Relaxed structures from a DFT study of O on As's site in GaAs (F-43m)

They can include metastable forms and reference structures, such as a clean host or a free molecule. Learned potentials proposed many of the starting structures, and made any amorphous part.

A periodic cell (As26Ga27O, charge -1), relaxed in HSE06:
54
Lattice="-8.502 0 8.502 0 8.502 8.502 -8.502 8.502 0" pbc="T T T"
Ga -8.3 8.262 0.197
Ga -11.301 8.486 2.822
As -7.142 7.167 4.113
As -9.836 9.964 4.141
As -4.278 4.267 4.222
Ga -2.869 2.818 5.63
Ga -0.029 5.607 5.619
Ga -5.695 5.741 5.597
Ga -8.513 8.515 5.622
Ga -11.31 5.635 5.69
Ga -14.179 8.484 5.7
Ga -8.485 2.769 5.754
As -7.079 4.27 7.105
As -9.931 7.129 7.072
As -4.245 7.084 7.063
As -7.078 9.909 7.067
As -9.94 12.707 7.061
As -12.86 9.963 7.165
Ga -11.246 2.768 8.515
Ga -2.881 5.609 8.469
Ga -8.519 5.704 8.48
Ga -11.379 8.517 8.49
Ga -5.667 8.489 8.49
Ga -8.504 11.311 8.496
Ga -14.299 11.395 8.757
As -9.894 4.269 9.92
As -7.072 7.081 9.928
As -12.889 7.17 9.862
As -9.932 9.91 9.923
As -4.238 9.899 9.917
As -7.092 12.741 9.908
As -9.979 15.46 9.928
As -12.715 12.747 10.003
O -15.323 10.579 10.179
Ga -15.009 8.572 10.495
Ga -16.745 11.394 11.202
Ga -11.403 5.739 11.306
Ga -8.509 8.489 11.334
Ga -5.679 11.317 11.321
Ga -11.37 11.241 11.436
Ga -8.549 14.094 11.384
Ga -14.129 14.207 11.374
As -12.858 9.75 12.644
As -9.935 7.081 12.754
As -7.082 9.899 12.763
As -15.501 12.747 12.788
As -9.914 12.665 12.819
As -12.707 15.612 12.796
Ga -14.066 11.242 14.132
Ga -11.326 8.569 14.173
As -15.573 15.457 15.523
As -12.683 12.665 15.589
As -9.772 9.785 15.73
Ga -14.117 14.094 16.955

A periodic cell (As26Ga27O, charge -2, net moment 1 μB), relaxed in HSE06:
54
Lattice="-8.502 0 8.502 0 8.502 8.502 -8.502 8.502 0" pbc="T T T"
Ga -8.18 8.427 0.313
Ga -11.292 8.477 2.822
As -7.095 7.137 4.149
As -4.269 4.25 4.231
As -9.832 9.953 4.158
Ga -2.861 2.795 5.639
Ga -5.722 5.697 5.614
Ga -8.509 8.465 5.618
Ga -0.021 5.661 5.655
Ga -14.177 8.474 5.708
As -4.257 7.076 7.042
As -7.098 4.228 7.097
As -9.938 7.087 7.064
As -7.093 9.899 7.056
As -9.941 12.723 7.061
As -12.843 9.951 7.17
Ga -8.524 5.664 8.477
Ga -2.845 5.662 8.477
Ga -11.381 8.466 8.493
Ga -5.67 8.481 8.479
Ga -8.508 11.315 8.491
Ga -14.296 11.408 8.72
As -9.904 4.227 9.904
As -12.852 7.141 9.908
As -7.083 7.066 9.917
As -9.942 9.899 9.909
As -4.24 9.889 9.913
As -7.093 12.744 9.907
As -9.926 15.517 9.917
As -12.71 12.772 9.962
O -15.291 10.723 10.212
Ga -14.839 8.737 10.666
Ga -16.782 11.409 11.208
Ga -11.388 5.698 11.28
Ga -8.519 8.481 11.331
Ga -5.68 11.313 11.321
Ga -11.406 11.237 11.396
Ga -8.542 14.116 11.39
Ga -14.135 14.19 11.368
As -12.932 9.728 12.568
As -9.957 7.076 12.744
As -7.087 9.889 12.762
As -9.926 12.642 12.788
As -15.54 12.773 12.795
As -12.712 15.602 12.788
Ga -11.377 8.581 14.125
Ga -14.105 11.237 14.095
Ga -11.326 14.101 14.176
Ga -8.528 11.238 14.254
As -12.714 12.642 15.577
As -15.582 15.513 15.575
As -9.798 9.724 15.704
Ga -11.249 11.237 16.974
Ga -14.11 14.116 16.961

A periodic cell (As26Ga27O, net moment 1 μB), relaxed in HSE06:
54
Lattice="-8.502 0 8.502 0 8.502 8.502 -8.502 8.502 0" pbc="T T T"
Ga -11.314 8.505 2.827
Ga -0.022 2.858 2.858
Ga -2.874 5.7 2.853
As -7.08 7.144 4.16
As -4.278 4.258 4.253
As -9.943 9.942 4.268
Ga -8.5 8.502 5.636
Ga -8.495 2.828 5.672
Ga -2.869 2.865 5.702
Ga -5.682 5.683 5.671
Ga -0.025 5.699 5.707
As -7.061 4.174 7.14
As -9.887 7.058 7.059
As -4.256 7.1 7.088
As -12.768 9.888 7.099
As -7.085 9.913 7.065
As -9.93 12.764 7.114
Ga -11.303 2.821 8.504
Ga -8.495 5.638 8.5
Ga -2.843 5.685 8.519
Ga -11.307 8.469 8.469
Ga -5.678 8.507 8.506
Ga -8.495 11.325 8.495
Ga -16.726 8.618 8.637
Ga -14.288 11.069 8.628
O -15.296 9.602 9.628
As -9.939 4.273 9.937
As -12.77 7.09 9.874
As -7.089 7.075 9.915
As -9.919 9.907 9.9
As -4.238 9.916 9.913
As -12.81 12.674 9.905
As -7.076 12.749 9.905
As -9.832 15.648 9.917
Ga -14.306 8.618 11.052
Ga -8.496 8.504 11.326
Ga -11.338 11.324 11.326
Ga -5.669 11.324 11.325
Ga -14.174 14.147 11.326
Ga -8.5 14.156 11.332
As -12.817 9.898 12.664
As -9.912 12.735 12.744
As -12.734 15.564 12.721
As -9.918 7.098 12.751
As -7.075 9.91 12.752
As -15.607 12.779 12.771
Ga -14.176 11.324 14.134
Ga -14.146 16.976 14.141
Ga -11.336 8.509 14.168
Ga -11.328 14.154 14.156
As -9.833 9.896 15.648
As -12.727 12.707 15.558
As -15.55 15.595 15.601
Ga -14.141 14.125 16.968

A periodic cell (As26Ga27O, charge -3), relaxed in HSE06:
54
Lattice="-8.502 0 8.502 0 8.502 8.502 -8.502 8.502 0" pbc="T T T"
Ga -11.279 8.46 2.82
Ga -8.53 5.638 2.9
As -4.256 4.239 4.244
As -7.049 7.125 4.167
As -9.822 9.936 4.17
Ga -5.742 5.671 5.627
Ga -8.491 8.424 5.618
Ga -14.176 8.457 5.72
Ga -11.351 11.277 5.65
As -4.255 7.063 7.03
As -7.118 4.197 7.081
As -9.94 7.062 7.062
As -7.095 9.885 7.061
As -9.935 12.73 7.067
As -12.83 9.934 7.179
Ga -14.098 5.637 8.473
Ga -8.527 5.633 8.475
Ga -2.82 5.69 8.494
Ga -11.381 8.425 8.512
Ga -5.664 8.461 8.476
Ga -8.502 11.317 8.498
Ga -5.798 2.93 8.693
Ga -16.658 8.601 8.831
As -9.92 4.199 9.885
As -7.084 7.046 9.915
As -9.937 9.886 9.907
As -4.239 9.877 9.915
As -7.085 12.749 9.915
As -12.696 12.773 9.945
As -9.88 15.557 9.9
As -12.835 7.131 9.955
O -15.303 10.908 10.204
Ga -14.826 8.884 10.684
Ga -8.308 2.935 11.207
Ga -11.375 5.673 11.263
Ga -8.523 8.461 11.338
Ga -5.674 11.311 11.327
Ga -11.426 11.214 11.388
Ga -14.136 14.161 11.367
As -12.977 9.688 12.523
As -9.969 7.064 12.747
As -7.083 9.875 12.762
As -9.932 12.631 12.765
As -15.556 12.775 12.81
As -12.715 15.587 12.784
Ga -11.411 8.611 14.093
Ga -14.114 11.214 14.076
Ga -8.508 5.688 14.182
Ga -8.559 11.21 14.245
Ga -11.332 14.077 14.171
As -12.737 12.63 15.571
As -15.596 15.549 15.617
As -9.822 9.678 15.679
Ga -11.256 11.21 16.942

A periodic cell (As26Ga27O, charge +1), relaxed in DD-RSH-CAM:
54
Lattice="-8.502 0 8.502 0 8.502 8.502 -8.502 8.502 0" pbc="T T T"
Ga -2.892 5.726 2.853
Ga -0.291 3.137 3.12
As -7.069 7.147 4.147
As -4.271 4.255 4.246
As -9.969 9.897 4.303
Ga -8.492 2.824 5.669
Ga -2.892 2.87 5.725
Ga -5.675 5.672 5.668
Ga -0.026 5.727 5.725
Ga -8.457 8.493 5.652
Ga -5.653 11.286 5.659
As -9.872 7.049 7.043
As -7.056 4.156 7.145
As -4.252 7.087 7.084
As -12.766 9.858 7.099
As -7.079 9.913 7.087
As -9.918 12.758 7.106
Ga -8.461 5.654 8.485
Ga -2.839 5.673 8.509
Ga -11.276 8.466 8.462
Ga -5.668 8.494 8.501
Ga -8.497 11.325 8.506
Ga -2.828 11.285 8.482
Ga -16.712 8.619 8.628
Ga -14.294 11.042 8.626
O -15.309 9.628 9.64
As -12.771 7.101 9.845
As -9.98 4.301 9.873
As -7.082 7.08 9.915
As -9.917 9.906 9.908
As -4.253 9.913 9.913
As -12.816 12.657 9.893
As -7.074 12.744 9.907
As -9.818 15.65 9.903
Ga -14.296 8.618 11.043
Ga -5.657 5.653 11.296
Ga -8.491 8.509 11.324
Ga -2.82 8.494 11.291
Ga -11.336 11.326 11.324
Ga -5.674 11.323 11.33
Ga -8.494 14.156 11.326
As -9.914 7.1 12.745
As -12.816 9.892 12.653
As -9.898 12.726 12.732
As -12.713 15.55 12.704
As -7.073 9.906 12.752
As -15.549 12.801 12.814
Ga -11.307 14.143 14.138
Ga -14.13 16.966 14.111
Ga -11.335 8.499 14.166
As -12.716 12.714 15.548
As -9.822 9.889 15.648
As -15.518 15.601 15.603
Ga -14.138 14.107 16.969

A periodic cell (As26Ga27O, net moment 1 μB), relaxed in DD-RSH-CAM:
54
Lattice="-8.502 0 8.502 0 8.502 8.502 -8.502 8.502 0" pbc="T T T"
As -4.261 4.25 4.219
As -7.135 7.098 4.218
As -9.905 9.884 4.216
Ga -2.809 2.859 5.623
Ga -5.657 5.697 5.622
Ga -5.687 11.332 5.648
Ga -8.54 8.471 5.686
Ga -2.847 8.503 5.656
As -7.084 4.264 7.056
As -9.95 7.056 7.105
As -4.266 7.099 7.079
As -12.748 9.931 7.059
As -7.102 9.907 7.072
As -9.904 12.752 7.074
Ga -5.686 2.823 8.495
Ga -8.514 5.638 8.5
Ga -2.809 5.697 8.466
Ga -11.366 8.501 8.495
Ga -5.689 8.502 8.503
Ga -8.508 11.321 8.498
Ga -2.833 11.329 8.501
Ga -5.679 14.157 8.49
Ga -16.855 8.632 8.772
As -9.861 4.168 9.937
As -12.846 7.146 9.91
As -7.097 7.069 9.911
As -9.938 9.913 9.911
As -4.258 9.907 9.917
As -7.102 12.746 9.917
As -12.748 12.763 9.893
As -9.907 15.601 9.947
O -15.844 9.628 10.162
Ga -14.463 8.634 11.166
Ga -16.852 11.041 11.17
Ga -5.685 5.639 11.325
Ga -11.346 5.675 11.316
Ga -8.505 8.502 11.318
Ga -11.374 11.32 11.322
Ga -5.685 11.32 11.323
Ga -8.541 14.127 11.352
Ga -11.375 16.973 11.353
As -9.923 7.092 12.737
As -12.851 9.896 12.674
As -15.622 12.673 12.675
As -7.098 9.912 12.753
As -9.955 12.712 12.765
As -12.79 15.557 12.765
Ga -8.502 5.674 14.157
Ga -5.682 8.499 14.179
Ga -8.514 11.32 14.185
Ga -11.356 14.151 14.172
As -12.767 12.732 15.583
As -9.864 9.891 15.662
As -15.601 15.646 15.658

A periodic cell (As26Ga27O, charge -1), relaxed in DD-RSH-CAM:
54
Lattice="-8.502 0 8.502 0 8.502 8.502 -8.502 8.502 0" pbc="T T T"
Ga -8.213 8.323 0.284
Ga -11.3 8.487 2.819
As -7.131 7.156 4.122
As -9.835 9.968 4.138
As -4.279 4.258 4.22
Ga -2.87 2.81 5.63
Ga -0.034 5.632 5.633
Ga -5.7 5.725 5.601
Ga -8.518 8.507 5.619
Ga -14.181 8.484 5.701
Ga -8.501 2.751 5.759
As -7.082 4.255 7.102
As -9.941 7.115 7.062
As -4.255 7.088 7.054
As -7.086 9.911 7.058
As -9.944 12.711 7.057
As -12.863 9.967 7.167
Ga -11.242 2.749 8.499
Ga -2.866 5.634 8.463
Ga -8.525 5.692 8.476
Ga -11.382 8.508 8.485
Ga -5.675 8.492 8.486
Ga -8.509 11.313 8.49
Ga -14.298 11.388 8.749
As -9.898 4.252 9.918
As -7.08 7.075 9.92
As -12.878 7.158 9.873
As -9.941 9.911 9.915
As -4.241 9.897 9.911
As -7.096 12.742 9.903
As -9.957 15.487 9.923
As -12.717 12.763 9.985
O -15.298 10.581 10.203
Ga -14.864 8.641 10.64
Ga -16.753 11.386 11.203
Ga -11.399 5.724 11.301
Ga -8.514 8.492 11.327
Ga -5.686 11.313 11.315
Ga -11.391 11.244 11.413
Ga -8.554 14.094 11.38
Ga -14.133 14.211 11.371
As -12.902 9.737 12.599
As -9.944 7.086 12.746
As -7.088 9.897 12.761
As -9.92 12.648 12.81
As -15.519 12.762 12.785
As -12.707 15.616 12.794
Ga -14.089 11.244 14.11
Ga -11.346 8.568 14.154
Ga -11.321 14.12 14.181
As -15.579 15.484 15.546
As -12.692 12.648 15.583
As -9.773 9.751 15.73
Ga -14.12 14.094 16.949

A periodic cell (As26Ga27O, charge -2, net moment 1 μB), relaxed in DD-RSH-CAM:
54
Lattice="-8.502 0 8.502 0 8.502 8.502 -8.502 8.502 0" pbc="T T T"
Ga -8.179 8.437 0.314
Ga -11.289 8.48 2.821
As -7.087 7.146 4.141
As -4.268 4.25 4.232
As -9.826 9.959 4.151
Ga -2.862 2.788 5.638
Ga -5.724 5.698 5.612
Ga -8.508 8.468 5.616
Ga -0.024 5.66 5.654
Ga -14.178 8.478 5.71
As -4.258 7.077 7.039
As -7.092 4.224 7.1
As -9.939 7.089 7.063
As -7.093 9.9 7.058
As -9.944 12.72 7.058
As -12.85 9.958 7.176
Ga -8.524 5.663 8.477
Ga -2.845 5.662 8.474
Ga -11.383 8.469 8.495
Ga -5.67 8.481 8.48
Ga -8.508 11.319 8.491
Ga -14.306 11.393 8.732
As -9.901 4.223 9.909
As -7.083 7.065 9.917
As -12.86 7.15 9.916
As -9.94 9.9 9.908
As -4.242 9.89 9.913
As -7.093 12.748 9.907
As -9.924 15.521 9.913
As -12.711 12.77 9.96
O -15.289 10.711 10.214
Ga -14.831 8.75 10.674
Ga -16.77 11.394 11.198
Ga -11.39 5.699 11.278
Ga -8.519 8.48 11.331
Ga -5.681 11.316 11.32
Ga -11.409 11.233 11.395
Ga -8.542 14.118 11.391
Ga -14.134 14.192 11.369
As -12.943 9.716 12.557
As -9.96 7.077 12.744
As -7.087 9.89 12.761
As -9.926 12.638 12.789
As -15.542 12.771 12.794
As -12.71 15.606 12.79
Ga -11.379 8.584 14.123
Ga -14.106 11.233 14.092
Ga -11.326 14.1 14.176
Ga -8.526 11.235 14.257
As -12.713 12.637 15.577
As -15.587 15.517 15.577
As -9.794 9.715 15.708
Ga -11.245 11.234 16.976
Ga -14.109 14.118 16.962

A periodic cell (As26Ga27O, charge -3), relaxed in DD-RSH-CAM:
54
Lattice="-8.502 0 8.502 0 8.502 8.502 -8.502 8.502 0" pbc="T T T"
Ga -11.278 8.465 2.819
Ga -8.529 5.641 2.9
As -4.255 4.24 4.246
As -7.039 7.138 4.155
As -9.816 9.942 4.163
Ga -5.745 5.672 5.625
Ga -8.489 8.428 5.616
Ga -11.352 11.27 5.649
Ga -0.01 5.689 5.679
Ga -14.177 8.462 5.721
As -4.256 7.066 7.025
As -7.114 4.192 7.085
As -9.941 7.064 7.061
As -7.095 9.887 7.064
As -9.938 12.728 7.064
As -12.837 9.94 7.186
Ga -14.097 5.641 8.474
Ga -8.527 5.632 8.475
Ga -2.82 5.691 8.49
Ga -11.382 8.43 8.514
Ga -5.664 8.46 8.476
Ga -8.502 11.321 8.497
Ga -5.808 2.913 8.706
Ga -16.654 8.605 8.833
As -9.917 4.194 9.89
As -7.084 7.044 9.916
As -9.934 9.887 9.907
As -4.242 9.878 9.915
As -12.696 12.771 9.943
As -7.085 12.754 9.915
As -9.877 15.563 9.895
As -12.847 7.145 9.965
O -15.299 10.89 10.208
Ga -14.823 8.889 10.687
Ga -8.295 2.918 11.199
Ga -11.378 5.675 11.26
Ga -8.522 8.46 11.338
Ga -5.674 11.314 11.327
Ga -11.429 11.21 11.387
Ga -14.135 14.161 11.368
As -12.99 9.677 12.51
As -9.974 7.067 12.747
As -7.082 9.877 12.76
As -9.931 12.627 12.765
As -15.558 12.773 12.811
As -12.713 15.591 12.785
Ga -11.414 8.618 14.09
Ga -14.114 11.21 14.073
Ga -8.557 11.206 14.249
Ga -11.332 14.076 14.17
As -12.736 12.627 15.572
As -15.601 15.554 15.62
As -9.815 9.668 15.685
Ga -11.252 11.206 16.944

A periodic cell (As26Ga27O, net moment 1 μB), relaxed in DD-RSH-CAM:
54
Lattice="-8.502 0 8.502 0 8.502 8.502 -8.502 8.502 0" pbc="T T T"
Ga -0.016 2.854 2.847
Ga -11.313 8.503 2.827
Ga -2.873 5.705 2.853
As -7.08 7.149 4.157
As -4.274 4.259 4.252
As -9.941 9.939 4.269
Ga -8.497 8.501 5.636
Ga -8.492 2.83 5.681
Ga -2.873 2.867 5.704
Ga -5.682 5.681 5.666
Ga -0.025 5.707 5.705
As -7.054 4.17 7.149
As -9.884 7.055 7.057
As -4.253 7.091 7.083
As -12.776 9.887 7.107
As -7.083 9.915 7.068
As -9.924 12.762 7.107
Ga -11.305 2.817 8.496
Ga -8.49 5.637 8.497
Ga -2.839 5.681 8.515
Ga -11.304 8.47 8.465
Ga -5.673 8.505 8.501
Ga -8.497 11.323 8.498
Ga -16.712 8.636 8.662
Ga -14.322 11.041 8.657
O -15.314 9.612 9.648
As -9.943 4.271 9.926
As -12.774 7.101 9.872
As -7.081 7.072 9.912
As -9.922 9.908 9.907
As -4.24 9.915 9.913
As -12.821 12.672 9.892
As -7.077 12.748 9.907
As -9.833 15.653 9.912
Ga -14.326 8.635 11.04
Ga -8.491 8.504 11.322
Ga -11.348 11.333 11.323
Ga -5.67 11.324 11.327
Ga -14.171 14.141 11.324
Ga -8.503 14.162 11.33
As -12.82 9.896 12.656
As -9.904 12.726 12.738
As -12.729 15.558 12.718
As -9.921 7.103 12.751
As -7.076 9.908 12.755
As -15.602 12.774 12.776
Ga -14.169 11.321 14.134
Ga -14.139 16.972 14.138
Ga -11.339 8.513 14.168
Ga -11.32 14.147 14.15
As -12.728 12.71 15.559
As -15.547 15.604 15.609
As -9.828 9.892 15.652
Ga -14.14 14.128 16.969

A periodic cell (As26Ga27O, charge -1), relaxed in HSE06:
54
Lattice="-8.502 0 8.502 0 8.502 8.502 -8.502 8.502 0" pbc="T T T"
Ga -8.224 8.299 0.273
As -7.148 7.149 4.129
As -9.843 9.958 4.147
As -4.283 4.261 4.216
Ga -2.868 2.827 5.632
Ga -0.033 5.63 5.63
Ga -5.7 5.724 5.606
Ga -8.52 8.507 5.626
Ga -8.502 2.757 5.751
As -7.093 4.255 7.105
As -9.941 7.111 7.062
As -4.258 7.085 7.06
As -7.082 9.909 7.058
As -9.937 12.716 7.064
As -12.854 9.957 7.159
Ga -11.25 2.755 8.498
Ga -2.869 5.631 8.464
Ga -8.523 5.699 8.478
Ga -11.375 8.508 8.483
Ga -5.673 8.493 8.489
Ga -8.509 11.307 8.49
Ga -14.292 11.392 8.749
As -9.895 4.253 9.906
As -7.077 7.079 9.923
As -12.872 7.151 9.856
As -9.94 9.909 9.919
As -4.239 9.896 9.912
As -7.097 12.73 9.903
As -9.966 15.479 9.927
As -12.718 12.766 9.987
O -15.299 10.583 10.202
Ga -14.881 8.628 10.623
Ga -16.754 11.39 11.209
Ga -11.395 5.723 11.301
Ga -8.511 8.492 11.328
Ga -5.685 11.309 11.317
Ga -11.304 16.984 11.322
Ga -11.38 11.256 11.41
Ga -8.552 14.093 11.369
Ga -14.133 14.211 11.371
As -12.883 9.766 12.618
As -9.938 7.084 12.743
As -7.088 9.896 12.764
As -9.915 12.662 12.806
As -15.517 12.765 12.785
As -12.708 15.609 12.794
Ga -14.093 11.257 14.122
Ga -11.341 8.557 14.159
Ga -11.321 14.121 14.182
Ga -14.18 16.982 14.199
As -15.574 15.476 15.537
As -12.695 12.661 15.588
As -9.774 9.765 15.728
Ga -14.131 14.093 16.951

A periodic cell (As26Ga27O, charge -1), relaxed in r2SCAN:
54
Lattice="-8.502 0 8.502 0 8.502 8.502 -8.502 8.502 0" pbc="T T T"
Ga -8.3 8.262 0.197
Ga -11.301 8.486 2.822
As -7.142 7.167 4.113
As -9.836 9.964 4.141
As -4.278 4.267 4.222
Ga -2.869 2.818 5.63
Ga -0.029 5.607 5.619
Ga -5.695 5.741 5.597
Ga -8.513 8.515 5.622
Ga -11.31 5.635 5.69
Ga -14.179 8.484 5.7
Ga -8.485 2.769 5.754
As -7.079 4.27 7.105
As -9.931 7.129 7.072
As -4.245 7.084 7.063
As -7.078 9.909 7.067
As -9.94 12.707 7.061
As -12.86 9.963 7.165
Ga -11.246 2.768 8.515
Ga -2.881 5.609 8.469
Ga -8.519 5.704 8.48
Ga -11.379 8.517 8.49
Ga -5.667 8.489 8.49
Ga -8.504 11.311 8.496
Ga -14.299 11.395 8.757
As -9.894 4.269 9.92
As -7.072 7.081 9.928
As -12.889 7.17 9.862
As -9.932 9.91 9.923
As -4.238 9.899 9.917
As -7.092 12.741 9.908
As -9.979 15.46 9.928
As -12.715 12.747 10.003
O -15.323 10.579 10.179
Ga -15.009 8.572 10.495
Ga -16.745 11.394 11.202
Ga -11.403 5.739 11.306
Ga -8.509 8.489 11.334
Ga -5.679 11.317 11.321
Ga -11.37 11.241 11.436
Ga -8.549 14.094 11.384
Ga -14.129 14.207 11.374
As -12.858 9.75 12.644
As -9.935 7.081 12.754
As -7.082 9.899 12.763
As -15.501 12.747 12.788
As -9.914 12.665 12.819
As -12.707 15.612 12.796
Ga -14.066 11.242 14.132
Ga -11.326 8.569 14.173
As -15.573 15.457 15.523
As -12.683 12.665 15.589
As -9.772 9.785 15.73
Ga -14.117 14.094 16.955

A periodic cell (As26Ga27O, charge -1), relaxed in DD-RSH-CAM:
54
Lattice="-8.502 0 8.502 0 8.502 8.502 -8.502 8.502 0" pbc="T T T"
Ga -8.297 8.279 0.2
Ga -11.299 8.485 2.819
As -7.129 7.18 4.107
As -9.835 9.971 4.133
As -4.28 4.267 4.219
Ga -2.874 2.813 5.626
Ga -0.034 5.604 5.614
Ga -5.696 5.745 5.594
Ga -8.514 8.519 5.617
Ga -11.31 5.627 5.691
Ga -14.182 8.483 5.701
Ga -8.482 2.769 5.76
As -7.072 4.271 7.107
As -9.934 7.13 7.069
As -4.245 7.089 7.061
As -7.076 9.912 7.062
As -9.943 12.701 7.058
As -12.869 9.97 7.167
Ga -11.241 2.768 8.517
Ga -2.885 5.605 8.464
Ga -8.521 5.704 8.48
Ga -11.384 8.521 8.49
Ga -5.669 8.491 8.491
Ga -8.504 11.309 8.495
Ga -14.306 11.386 8.763
As -9.893 4.269 9.927
As -7.069 7.075 9.931
As -12.894 7.183 9.876
As -9.936 9.912 9.925
As -4.237 9.9 9.915
As -7.094 12.745 9.905
As -9.98 15.461 9.921
As -12.716 12.74 10.003
O -15.32 10.574 10.182
Ga -14.991 8.594 10.514
Ga -16.74 11.384 11.196
Ga -11.406 5.744 11.305
Ga -8.508 8.49 11.331
Ga -5.683 11.316 11.317
Ga -11.379 11.232 11.443
Ga -8.546 14.1 11.385
Ga -14.124 14.204 11.379
As -12.868 9.72 12.633
As -9.936 7.087 12.754
As -7.084 9.9 12.764
As -15.5 12.739 12.788
As -9.91 12.66 12.816
As -12.701 15.615 12.8
Ga -14.059 11.233 14.123
Ga -11.323 8.574 14.176
As -15.581 15.459 15.523
As -12.686 12.66 15.593
As -9.768 9.779 15.734
Ga -14.115 14.101 16.957

A periodic cell (As26Ga27O, atomic moments summing to 0.6 μB), relaxed in r2SCAN:
54
Lattice="-8.502 0 8.502 0 8.502 8.502 -8.502 8.502 0" pbc="T T T"
Ga -8.495 5.658 2.842
Ga -11.308 8.504 2.845
Ga -2.855 5.692 2.862
Ga -8.504 11.347 2.866
As -7.072 7.136 4.186
As -4.261 4.249 4.262
As -9.928 9.935 4.286
Ga -8.484 2.825 5.691
Ga -2.858 2.857 5.711
Ga -11.314 5.648 5.666
Ga -5.666 5.673 5.678
Ga -0.018 5.698 5.712
Ga -8.489 8.501 5.657
Ga -2.827 8.504 5.678
As -9.877 7.054 7.076
As -4.249 7.092 7.102
As -12.757 9.879 7.109
As -7.075 9.916 7.087
As -9.915 12.756 7.121
As -7.051 4.177 7.153
Ga -11.301 2.819 8.518
Ga -8.486 5.637 8.514
Ga -11.297 8.472 8.482
Ga -5.667 8.508 8.517
Ga -8.491 11.326 8.514
Ga -11.335 14.181 8.525
Ga -16.742 8.598 8.637
Ga -14.275 11.075 8.633
O -15.297 9.605 9.661
As -9.926 4.263 9.946
As -12.75 7.086 9.889
As -7.076 7.073 9.925
As -9.914 9.909 9.922
As -4.231 9.913 9.931
As -12.807 12.681 9.917
As -7.069 12.748 9.923
As -9.837 15.64 9.932
Ga -14.271 8.595 11.098
Ga -8.486 8.505 11.334
Ga -11.336 11.334 11.338
Ga -5.664 11.324 11.338
Ga -14.17 14.148 11.342
As -12.801 9.901 12.686
As -12.722 15.559 12.738
As -9.909 7.098 12.759
As -7.067 9.907 12.765
As -9.897 12.728 12.761
As -15.596 12.771 12.791
Ga -14.165 11.326 14.155
Ga -14.141 16.972 14.151
As -12.716 12.711 15.58
As -15.54 15.586 15.613
As -9.833 9.897 15.658
Ga -14.135 14.13 16.987
